Relaxed structures: PtS

The amount of Si in PtS was varied, by putting it in place of one S atom in cells of 32 and 16 atoms. In each cell the atoms and the lattice relaxed.

Si substituting for S in PtS (P42/m), 6.25% Si, relaxed in HSE06:
32
Lattice="-6.3078 6.3716 0.0682 -6.4608 -6.5242 -0.0236 0.0539 6.495 6.7036" pbc="T T T"
Pt -9.328 -1.756 0.039
Pt -3.385 1.58 0.035
Pt -6.379 3.129 0.047
S -7.516 -2.11 1.493
S -5.14 1.917 1.541
S -7.621 4.348 1.557
Pt -6.39 -0.067 1.697
S -8.413 1.23 1.826
S -4.323 5.168 1.833
Pt -6.312 6.388 1.76
S -4.425 -1.304 1.876
S -1.944 1.261 1.864
Si -11.483 1.741 1.854
Pt -9.627 -0.053 3.314
Pt -1.579 3.045 3.347
Pt -4.705 3.392 3.303
Pt -8.047 2.953 3.374
Pt -9.497 6.362 3.427
Pt -11.093 3.282 3.475
S -4.377 5.18 4.83
S -8.409 1.189 4.864
S -8.306 7.647 4.925
Pt -6.419 -0.013 5.011
S -5.165 1.942 5.031
S -10.727 5.158 4.976
Pt -6.341 6.381 5.06
S -7.565 4.369 5.213
S -1.212 4.513 5.175
S -5.105 8.374 5.256
Pt -6.122 3.151 6.613
Pt -2.996 4.809 6.686
Pt -9.869 8.196 6.691

Si substituting for S in PtS (P42/m), 6.25% Si, relaxed in PBEsol:
32
Lattice="-6.2729 6.3334 0.0975 -6.4333 -6.4935 -0.0269 0.0439 6.4775 6.6895" pbc="T T T"
Pt -9.301 -1.768 0.048
Pt -3.354 1.57 0.05
Pt -6.355 3.111 0.07
S -7.483 -2.095 1.49
S -5.108 1.898 1.556
S -7.592 4.339 1.574
Pt -6.364 -0.064 1.708
S -8.347 1.237 1.839
S -4.31 5.126 1.831
Pt -6.286 6.346 1.756
S -4.409 -1.304 1.875
S -1.927 1.264 1.863
Si -11.361 1.686 1.883
Pt -9.602 -0.036 3.303
Pt -1.581 3.06 3.34
Pt -4.681 3.357 3.308
Pt -8.019 2.968 3.391
Pt -9.454 6.331 3.448
Pt -11.032 3.25 3.496
S -4.379 5.156 4.819
S -8.385 1.202 4.866
S -8.266 7.624 4.94
Pt -6.408 -0.002 5.008
S -5.139 1.929 5.037
S -10.7 5.126 4.982
Pt -6.327 6.354 5.064
S -7.546 4.36 5.215
S -1.235 4.512 5.157
S -5.092 8.335 5.271
Pt -6.101 3.151 6.621
Pt -3.023 4.791 6.668
Pt -9.781 8.187 6.718

Si substituting for S in PtS (P42/m), 6.25% Si, relaxed in r2SCAN:
32
Lattice="-6.338 6.3956 0.0674 -6.4825 -6.5398 -0.0224 0.0494 6.5139 6.7159" pbc="T T T"
Pt -9.375 -1.758 0.039
Pt -3.392 1.588 0.034
Pt -6.405 3.144 0.047
S -7.554 -2.107 1.498
S -5.161 1.925 1.546
S -7.654 4.365 1.565
Pt -6.414 -0.064 1.702
S -8.439 1.231 1.829
Si -11.536 1.763 1.83
S -4.349 5.186 1.833
Pt -6.339 6.42 1.755
S -4.441 -1.305 1.879
S -1.953 1.261 1.863
Pt -9.663 -0.051 3.323
Pt -4.724 3.398 3.313
Pt -8.085 2.969 3.384
Pt -1.595 3.062 3.353
Pt -9.54 6.385 3.435
Pt -11.135 3.283 3.469
S -4.399 5.2 4.846
S -8.44 1.196 4.88
S -8.337 7.673 4.937
Pt -6.444 -0.009 5.025
S -5.186 1.95 5.045
S -10.78 5.177 4.988
Pt -6.37 6.404 5.071
S -7.61 4.393 5.216
S -1.22 4.526 5.183
S -5.129 8.405 5.262
Pt -6.154 3.17 6.632
Pt -3.017 4.821 6.701
Pt -9.908 8.244 6.714

Si substituting for S in PtS (P42/m), 12.5% Si, relaxed in HSE06:
16
Lattice="6.3378 0.1546 -0.0562 0.1558 6.4496 0.1068 -0.0575 0.1093 6.7308" pbc="T T T"
S 5.3 4.521 1.51
Pt 6.311 0.197 1.665
S 4.342 1.475 1.822
Si 1.29 1.91 1.843
S 2.12 5.27 1.908
Pt 3.108 0.176 3.297
Pt 4.734 3.203 3.358
Pt 1.712 3.492 3.425
S 4.273 1.457 4.862
Pt 6.256 0.243 4.986
S 2.062 5.382 4.963
S 1.165 2.059 5.11
S 5.184 4.661 5.235
Pt 2.775 1.975 6.693
Pt 0.235 3.26 6.705
Pt 3.469 4.993 6.779

Si substituting for S in PtS (P42/m), 12.5% Si, relaxed in PBEsol:
16
Lattice="6.3179 0.1619 -0.0912 0.1633 6.4143 0.1475 -0.0957 0.1526 6.6854" pbc="T T T"
S 5.282 4.526 1.493
Pt 6.277 0.214 1.588
S 4.358 1.503 1.794
Si 1.371 1.854 1.867
S 2.105 5.237 1.889
Pt 3.058 0.221 3.233
Pt 4.704 3.246 3.339
Pt 1.692 3.487 3.423
S 4.218 1.5 4.818
Pt 6.182 0.284 4.925
S 1.998 5.384 4.927
S 1.124 2.074 5.106
S 5.126 4.681 5.195
Pt 2.773 2.036 6.665
Pt 0.188 3.277 6.708
Pt 3.399 4.995 6.727

Si substituting for S in PtS (P42/m), 12.5% Si, relaxed in r2SCAN:
16
Lattice="6.3703 0.1473 -0.0619 0.1484 6.4723 0.1089 -0.064 0.1119 6.7364" pbc="T T T"
S 5.313 4.533 1.513
Pt 6.35 0.196 1.653
S 4.374 1.464 1.817
Si 1.302 1.914 1.825
S 2.12 5.282 1.903
Pt 3.12 0.17 3.297
Pt 4.746 3.213 3.361
Pt 1.715 3.487 3.42
S 4.296 1.456 4.868
Pt 6.282 0.24 4.991
S 2.052 5.401 4.969
S 1.165 2.07 5.122
S 5.191 4.678 5.23
Pt 2.791 1.999 6.709
Pt 0.223 3.28 6.719
Pt 3.465 5.003 6.781
